Relaxed structures: Al4P3Sb

A uniaxial stress strained Al4P3Sb along [0001]. Positive strain is tensile. Indices refer to the conventional cell of the ordered crystal (R3m). The atoms and the rest of the lattice relaxed, so that the only stress is the imposed one.

Al4P3Sb (R3m), relaxed in SOGGA (VASP):
{"group": "R3m", "cell": {"a": 3.967, "c": 39.169}, "sites": [["Al", "3a", 0, 0, 0.2478], ["Al", "3a", 0, 0, 0.502], ["Al", "3a", 0, 0, 0.7565], ["Al", "3a", 0, 0, 0.9931], ["P", "3a", 0, 0, 0.1873], ["P", "3a", 0, 0, 0.4415], ["P", "3a", 0, 0, 0.9329], ["Sb", "3a", 0, 0, 0.6889]]}

Al4P3Sb (R3m), -1.2% uniaxial strain along [0001], relaxed in r2SCAN (VASP):
{"group": "R3m", "cell": {"a": 3.997, "c": 38.798}, "sites": [["Al", "3a", 0, 0, 0.0064], ["Al", "3a", 0, 0, 0.2437], ["Al", "3a", 0, 0, 0.4979], ["Al", "3a", 0, 0, 0.7519], ["P", "3a", 0, 0, 0.0669], ["P", "3a", 0, 0, 0.5588], ["P", "3a", 0, 0, 0.8128], ["Sb", "3a", 0, 0, 0.3116]]}

Al4P3Sb (R3m), -1.2% uniaxial strain along [0001], relaxed in PBEsol (VASP):
{"group": "R3m", "cell": {"a": 3.992, "c": 38.779}, "sites": [["Al", "3a", 0, 0, 0.248], ["Al", "3a", 0, 0, 0.5022], ["Al", "3a", 0, 0, 0.7565], ["Al", "3a", 0, 0, 0.9935], ["P", "3a", 0, 0, 0.1871], ["P", "3a", 0, 0, 0.4413], ["P", "3a", 0, 0, 0.9328], ["Sb", "3a", 0, 0, 0.6886]]}

Al4P3Sb (R3m), -1.2% uniaxial strain along [0001], relaxed in SOGGA (VASP):
{"group": "R3m", "cell": {"a": 3.979, "c": 38.705}, "sites": [["Al", "3a", 0, 0, 0.248], ["Al", "3a", 0, 0, 0.5022], ["Al", "3a", 0, 0, 0.7567], ["Al", "3a", 0, 0, 0.9932], ["P", "3a", 0, 0, 0.1871], ["P", "3a", 0, 0, 0.4413], ["P", "3a", 0, 0, 0.9327], ["Sb", "3a", 0, 0, 0.6888]]}

Al4P3Sb (R3m), +1.2% uniaxial strain along [0001], relaxed in r2SCAN (VASP):
{"group": "R3m", "cell": {"a": 3.977, "c": 39.74}, "sites": [["Al", "3a", 0, 0, 0.2477], ["Al", "3a", 0, 0, 0.5017], ["Al", "3a", 0, 0, 0.7559], ["Al", "3a", 0, 0, 0.9934], ["P", "3a", 0, 0, 0.1876], ["P", "3a", 0, 0, 0.4416], ["P", "3a", 0, 0, 0.9335], ["Sb", "3a", 0, 0, 0.6886]]}

Al4P3Sb (R3m), +1.2% uniaxial strain along [0001], relaxed in PBEsol (VASP):
{"group": "R3m", "cell": {"a": 3.969, "c": 39.721}, "sites": [["Al", "3a", 0, 0, 0.2476], ["Al", "3a", 0, 0, 0.5018], ["Al", "3a", 0, 0, 0.7561], ["Al", "3a", 0, 0, 0.9931], ["P", "3a", 0, 0, 0.1875], ["P", "3a", 0, 0, 0.4417], ["P", "3a", 0, 0, 0.9333], ["Sb", "3a", 0, 0, 0.6889]]}

Al4P3Sb (R3m), +1.2% uniaxial strain along [0001], relaxed in SOGGA (VASP):
{"group": "R3m", "cell": {"a": 3.955, "c": 39.646}, "sites": [["Al", "3a", 0, 0, 0.2476], ["Al", "3a", 0, 0, 0.5019], ["Al", "3a", 0, 0, 0.7563], ["Al", "3a", 0, 0, 0.9929], ["P", "3a", 0, 0, 0.1875], ["P", "3a", 0, 0, 0.4417], ["P", "3a", 0, 0, 0.9331], ["Sb", "3a", 0, 0, 0.6891]]}

Al4P3Sb (R3m), +2.4% uniaxial strain along [0001], relaxed in r2SCAN (VASP):
{"group": "R3m", "cell": {"a": 3.968, "c": 40.211}, "sites": [["Al", "3a", 0, 0, 0.0068], ["Al", "3a", 0, 0, 0.2443], ["Al", "3a", 0, 0, 0.4984], ["Al", "3a", 0, 0, 0.7524], ["P", "3a", 0, 0, 0.0664], ["P", "3a", 0, 0, 0.5582], ["P", "3a", 0, 0, 0.8122], ["Sb", "3a", 0, 0, 0.3113]]}

Al4P3Sb (R3m), +2.4% uniaxial strain along [0001], relaxed in PBEsol (VASP):
{"group": "R3m", "cell": {"a": 3.958, "c": 40.192}, "sites": [["Al", "3a", 0, 0, 0.2475], ["Al", "3a", 0, 0, 0.5017], ["Al", "3a", 0, 0, 0.7559], ["Al", "3a", 0, 0, 0.9929], ["P", "3a", 0, 0, 0.1877], ["P", "3a", 0, 0, 0.4418], ["P", "3a", 0, 0, 0.9335], ["Sb", "3a", 0, 0, 0.689]]}

Al4P3Sb (R3m), +2.4% uniaxial strain along [0001], relaxed in SOGGA (VASP):
{"group": "R3m", "cell": {"a": 3.942, "c": 40.116}, "sites": [["Al", "3a", 0, 0, 0.0074], ["Al", "3a", 0, 0, 0.2439], ["Al", "3a", 0, 0, 0.4983], ["Al", "3a", 0, 0, 0.7526], ["P", "3a", 0, 0, 0.0667], ["P", "3a", 0, 0, 0.5581], ["P", "3a", 0, 0, 0.8123], ["Sb", "3a", 0, 0, 0.3108]]}

Al4P3Sb (R3m), +2.4% uniaxial strain along [0001], other dimensions held, relaxed in r2SCAN (VASP):
{"group": "R3m", "cell": {"a": 3.987, "c": 40.211}, "sites": [["Al", "3a", 0, 0, 0.0067], ["Al", "3a", 0, 0, 0.2442], ["Al", "3a", 0, 0, 0.4984], ["Al", "3a", 0, 0, 0.7524], ["P", "3a", 0, 0, 0.0664], ["P", "3a", 0, 0, 0.5583], ["P", "3a", 0, 0, 0.8123], ["Sb", "3a", 0, 0, 0.3114]]}

Al4P3Sb (R3m), +2.4% uniaxial strain along [0001], other dimensions held, relaxed in PBEsol (VASP):
{"group": "R3m", "cell": {"a": 3.98, "c": 40.192}, "sites": [["Al", "3a", 0, 0, 0.2476], ["Al", "3a", 0, 0, 0.5017], ["Al", "3a", 0, 0, 0.7559], ["Al", "3a", 0, 0, 0.9931], ["P", "3a", 0, 0, 0.1877], ["P", "3a", 0, 0, 0.4418], ["P", "3a", 0, 0, 0.9335], ["Sb", "3a", 0, 0, 0.6888]]}

Al4P3Sb (R3m), +2.4% uniaxial strain along [0001], other dimensions held, relaxed in SOGGA (VASP):
{"group": "R3m", "cell": {"a": 3.967, "c": 40.116}, "sites": [["Al", "3a", 0, 0, 0.0072], ["Al", "3a", 0, 0, 0.2439], ["Al", "3a", 0, 0, 0.4983], ["Al", "3a", 0, 0, 0.7525], ["P", "3a", 0, 0, 0.0667], ["P", "3a", 0, 0, 0.5582], ["P", "3a", 0, 0, 0.8123], ["Sb", "3a", 0, 0, 0.311]]}
